Relaxed structures: CaLaGaSi

In CaLaGaSi, one Si atom in 7 was replaced by Ge or Sn. All runs used one cell of 28 atoms, in which the atoms and the lattice relaxed.

CaLaGaSi (Amm2), relaxed in r2SCAN+rVV10:
{"group": "Amm2", "cell": {"a": 4.082, "b": 4.54, "c": 11.102}, "sites": [["Ca", "2a", 0, 0, 0.9991], ["Ga", "2b", 0.5, 0, 0.4318], ["La", "2b", 0.5, 0, 0.722], ["Si", "2a", 0, 0, 0.2932]]}

CaLaGaSi (Amm2), relaxed in HSE12s:
{"group": "Amm2", "cell": {"a": 4.1, "b": 4.561, "c": 11.204}, "sites": [["Ca", "2a", 0, 0, 0.0002], ["Ga", "2b", 0.5, 0, 0.4309], ["La", "2b", 0.5, 0, 0.7224], ["Si", "2a", 0, 0, 0.2926]]}

Ge substituting for Si in CaLaGaSi (Amm2), 1 in 7, relaxed in r2SCAN:
28
Lattice="4.1021 6.8401 -5.5772 -4.1021 -6.8401 -5.5772 -4.1017 9.1199 0" pbc="T T T"
La -2.062 -2.287 -8.673
La -2.063 2.287 -8.673
La -2.038 6.833 -8.673
La -2.04 11.407 -8.673
Si -4.106 0 -7.88
Ge 0 0 -7.923
Si -4.102 4.565 -7.882
Si 0.001 4.555 -7.882
Si 0.004 9.12 -7.88
Ga -6.152 0.001 -6.339
Ga -2.079 0 -6.321
Ga -6.152 4.564 -6.339
Ga -2.051 4.56 -6.338
Ga 2.05 4.556 -6.339
Ga -2.023 9.12 -6.321
Ga 2.05 9.119 -6.339
Ca -4.107 -2.287 -5.591
Ca -4.106 2.286 -5.59
Ca -0.001 2.274 -5.594
Ca -4.101 6.846 -5.594
Ca 0.005 6.834 -5.59
Ca 0.005 11.407 -5.591
La -2.05 -0.002 -3.093
La -2.051 4.56 -3.096
La -2.052 9.121 -3.093
Si -0.001 2.28 -2.305
Si -4.101 6.84 -2.305
Ca 0 0 -0.029

Ge substituting for Si in CaLaGaSi (Amm2), 1 in 7, relaxed in PBEsol:
28
Lattice="4.0579 6.7057 -5.5432 -4.0579 -6.7057 -5.5432 -4.0571 8.9404 0" pbc="T T T"
La -2.041 -2.243 -8.638
La -2.042 2.243 -8.637
La -2.015 6.697 -8.637
La -2.016 11.183 -8.638
Ge 0 0 -7.879
Si -4.061 0 -7.84
Si -4.059 4.476 -7.841
Si 0.001 4.464 -7.841
Si 0.004 8.94 -7.84
Ga -6.084 0.001 -6.297
Ga -2.056 0 -6.28
Ga -6.086 4.475 -6.297
Ga -2.029 4.47 -6.296
Ga 2.029 4.466 -6.297
Ga -2.001 8.941 -6.28
Ga 2.027 8.94 -6.297
Ca -4.063 -2.242 -5.537
Ca -4.062 2.242 -5.536
Ca -0.001 2.229 -5.538
Ca -4.056 6.711 -5.538
Ca 0.005 6.699 -5.536
Ca 0.006 11.183 -5.537
La -2.028 -0.002 -3.09
La -2.029 4.47 -3.094
La -2.029 8.942 -3.09
Si -0.002 2.235 -2.297
Si -4.055 6.705 -2.297
Ca 0 0 -0.011

Ge substituting for Si in CaLaGaSi (Amm2), 1 in 7, relaxed in r2SCAN+rVV10:
28
Lattice="4.0891 6.8126 -5.5533 -4.0891 -6.8126 -5.5533 -4.0893 9.0836 0" pbc="T T T"
La -2.055 -2.277 -8.641
La -2.057 2.277 -8.641
La -2.033 6.806 -8.641
La -2.035 11.361 -8.641
Ge 0 0 -7.89
Si -4.093 0 -7.848
Si -4.09 4.547 -7.85
Si 0.001 4.537 -7.85
Si 0.004 9.083 -7.848
Ga -6.132 0.001 -6.31
Ga -2.071 0 -6.294
Ga -6.133 4.546 -6.31
Ga -2.045 4.542 -6.309
Ga 2.044 4.538 -6.31
Ga -2.018 9.084 -6.294
Ga 2.043 9.082 -6.31
Ca -4.094 -2.277 -5.562
Ca -4.094 2.277 -5.561
Ca -0.001 2.264 -5.565
Ca -4.088 6.82 -5.565
Ca 0.004 6.806 -5.561
Ca 0.005 11.361 -5.562
La -2.043 -0.002 -3.084
La -2.045 4.542 -3.087
La -2.046 9.085 -3.084
Si -0.001 2.271 -2.296
Si -4.088 6.812 -2.296
Ca 0 0 -0.024

Ge substituting for Si in CaLaGaSi (Amm2), 1 in 7, relaxed in HSE06:
28
Lattice="4.1045 6.8374 -5.5917 -4.1045 -6.8374 -5.5917 -4.1046 9.1166 0" pbc="T T T"
La -2.063 -2.287 -8.693
La -2.065 2.287 -8.694
La -2.039 6.829 -8.694
La -2.041 11.403 -8.693
Si -4.108 0 -7.913
Ge 0 0 -7.949
Si -4.105 4.563 -7.913
Si 0 4.554 -7.913
Si 0.004 9.117 -7.913
Ga -6.155 0.001 -6.362
Ga -6.156 4.562 -6.362
Ga -2.052 4.558 -6.36
Ga 2.052 4.555 -6.362
Ga 2.05 9.115 -6.362
Ga -2.08 0 -6.344
Ga -2.024 9.117 -6.344
Ca -4.11 -2.286 -5.592
Ca -4.11 2.286 -5.59
Ca -0.001 2.275 -5.593
Ca -4.103 6.841 -5.593
Ca 0.005 6.831 -5.59
Ca 0.005 11.402 -5.592
La -2.052 -0.001 -3.098
La -2.052 4.558 -3.101
La -2.053 9.118 -3.098
Si -0.001 2.279 -2.322
Si -4.103 6.838 -2.322
Ca 0 0 -0.017

Ge substituting for Si in CaLaGaSi (Amm2), 1 in 7, relaxed in HSE12s:
28
Lattice="4.1082 6.847 -5.6043 -4.1082 -6.847 -5.6043 -4.1085 9.1295 0" pbc="T T T"
La -2.065 -2.29 -8.716
La -2.067 2.291 -8.716
La -2.041 6.839 -8.716
La -2.043 11.42 -8.716
Ge 0 0 -7.964
Si -4.112 0 -7.929
Si -4.109 4.569 -7.93
Si 0 4.56 -7.93
Si 0.004 9.13 -7.929
Ga -6.161 0.001 -6.379
Ga -2.082 0 -6.362
Ga -6.162 4.568 -6.379
Ga -2.054 4.565 -6.377
Ga 2.054 4.561 -6.379
Ga -2.026 9.129 -6.362
Ga 2.052 9.128 -6.379
Ca -4.114 -2.289 -5.601
Ca -4.113 2.289 -5.599
Ca -0.001 2.279 -5.601
Ca 0.005 6.841 -5.599
Ca -4.107 6.851 -5.601
Ca 0.005 11.419 -5.601
La -2.054 -0.001 -3.108
La -2.054 4.565 -3.111
La -2.055 9.131 -3.108
Si -0.001 2.282 -2.325
Si -4.107 6.847 -2.325
Ca 0 0 -0.014

Sn substituting for Si in CaLaGaSi (Amm2), 1 in 7, relaxed in r2SCAN:
28
Lattice="4.1326 6.8776 -5.5933 -4.1326 -6.8776 -5.5933 -4.1322 9.1698 0" pbc="T T T"
La -2.131 -2.344 -8.712
La -2.139 2.346 -8.711
La -1.993 6.824 -8.711
La -2.001 11.514 -8.712
Sn 0 0 -7.975
Si -4.148 -0.001 -7.904
Si -4.138 4.604 -7.903
Si 0.006 4.565 -7.903
Si 0.016 9.171 -7.904
Ga -6.193 0 -6.366
Ga -6.198 4.594 -6.362
Ga 2.066 4.576 -6.362
Ga 2.061 9.17 -6.366
Ga -2.18 0 -6.293
Ga -2.066 4.585 -6.347
Ga -1.952 9.17 -6.293
Ca -4.149 -2.316 -5.61
Ca -4.153 2.309 -5.599
Ca -0.008 2.303 -5.601
Ca -4.125 6.867 -5.601
Ca 0.021 6.86 -5.599
Ca 0.017 11.486 -5.61
La -2.065 -0.004 -3.089
La -2.066 4.585 -3.1
La -2.067 9.173 -3.089
Si -0.008 2.286 -2.312
Si -4.124 6.884 -2.312
Ca 0 0 -0.08

Sn substituting for Si in CaLaGaSi (Amm2), 1 in 7, relaxed in PBEsol:
28
Lattice="4.0875 6.7412 -5.5596 -4.0875 -6.7412 -5.5596 -4.0865 8.9877 0" pbc="T T T"
La -2.121 2.302 -8.676
La -1.965 6.685 -8.676
Si -4.101 0 -7.865
Sn 0 0 -7.936
Si -4.095 4.522 -7.861
Si 0.009 4.466 -7.861
Si 0.015 8.987 -7.865
Ga -6.122 0.001 -6.324
Ga -2.154 -0.001 -6.252
Ga -6.131 4.507 -6.32
Ga -2.043 4.494 -6.306
Ga 2.045 4.48 -6.32
Ga -1.932 8.989 -6.252
Ga 2.035 8.987 -6.324
Ca -4.107 -2.273 -5.555
Ca 0.02 11.261 -5.555
Ca -0.008 2.249 -5.546
Ca -4.109 2.267 -5.547
Ca -4.078 6.738 -5.546
Ca 0.022 6.721 -5.547
La -2.043 -0.006 -3.085
La 1.973 4.442 -3.118
La -6.06 4.545 -3.118
La -2.043 4.494 -3.098
La -2.043 8.994 -3.085
Si -0.012 2.238 -2.302
Si -4.074 6.75 -2.302
Ca 0 0 -0.065

Sn substituting for Si in CaLaGaSi (Amm2), 1 in 7, relaxed in r2SCAN+rVV10:
28
Lattice="4.1191 6.8493 -5.5698 -4.1191 -6.8493 -5.5698 -4.1191 9.1324 0" pbc="T T T"
La -2.124 -2.333 -8.68
La -2.132 2.335 -8.679
La -1.987 6.797 -8.679
La -1.995 11.465 -8.68
Si -4.134 -0.001 -7.873
Sn 0 0 -7.942
Si 0.006 4.545 -7.871
Si -4.125 4.587 -7.871
Si 0.015 9.133 -7.873
Ga -6.173 0.001 -6.338
Ga -2.172 0 -6.266
Ga -6.178 4.576 -6.334
Ga -2.06 4.566 -6.32
Ga 2.059 4.556 -6.334
Ga -1.947 9.133 -6.266
Ga 2.054 9.132 -6.338
Ca -4.136 -2.307 -5.581
Ca -4.14 2.3 -5.571
Ca -0.008 2.291 -5.572
Ca -4.111 6.841 -5.572
Ca 0.021 6.832 -5.571
Ca 0.017 11.439 -5.581
La -2.058 -0.004 -3.08
La -2.06 4.566 -3.091
La -2.061 9.136 -3.08
Si -0.009 2.276 -2.303
Si -4.11 6.856 -2.303
Ca 0 0 -0.076

Sn substituting for Si in CaLaGaSi (Amm2), 1 in 7, relaxed in HSE06:
28
Lattice="4.1343 6.8737 -5.6074 -4.1343 -6.8737 -5.6074 -4.1343 9.165 0" pbc="T T T"
La -2.129 -2.343 -8.731
La -2.138 2.345 -8.729
La -1.996 6.82 -8.729
La -2.005 11.508 -8.731
Sn 0 0 -7.997
Si -4.149 -0.001 -7.939
Si -4.139 4.602 -7.934
Si 0.005 4.563 -7.934
Si 0.015 9.166 -7.939
Ga -6.194 0.001 -6.389
Ga -6.201 4.591 -6.383
Ga -2.067 4.582 -6.369
Ga 2.067 4.574 -6.383
Ga 2.06 9.164 -6.389
Ga -2.182 -0.001 -6.317
Ga -1.953 9.166 -6.317
Ca -4.153 -2.316 -5.61
Ca -4.156 2.309 -5.598
Ca -0.007 2.301 -5.601
Ca -4.127 6.864 -5.601
Ca 0.022 6.856 -5.598
Ca 0.019 11.481 -5.61
La -2.067 -0.004 -3.096
La -2.067 4.582 -3.106
La -2.067 9.169 -3.096
Si -0.008 2.283 -2.328
Si -4.126 6.882 -2.328
Ca 0 0 -0.069

Sn substituting for Si in CaLaGaSi (Amm2), 1 in 7, relaxed in HSE12s:
28
Lattice="4.1382 6.8833 -5.6202 -4.1382 -6.8833 -5.6202 -4.1383 9.1778 0" pbc="T T T"
La -2.132 -2.346 -8.753
La -2.14 2.348 -8.752
La -1.998 6.83 -8.752
La -2.007 11.524 -8.753
Si -4.154 -0.001 -7.955
Sn 0 0 -8.013
Si 0.015 9.179 -7.955
Si -4.143 4.609 -7.95
Si 0.005 4.569 -7.95
Ga -6.2 0.001 -6.406
Ga -6.207 4.598 -6.401
Ga -2.069 4.589 -6.386
Ga 2.069 4.58 -6.401
Ga 2.062 9.177 -6.406
Ga -2.184 -0.001 -6.334
Ga -1.954 9.179 -6.334
Ca -4.157 -2.319 -5.618
Ca -4.16 2.313 -5.607
Ca -0.007 2.304 -5.61
Ca -4.131 6.874 -5.61
Ca 0.022 6.865 -5.607
Ca 0.019 11.497 -5.618
La -2.069 -0.004 -3.106
La -2.069 4.589 -3.116
La -2.069 9.182 -3.106
Si -0.008 2.286 -2.331
Si -4.13 6.892 -2.331
Ca 0 0 -0.065
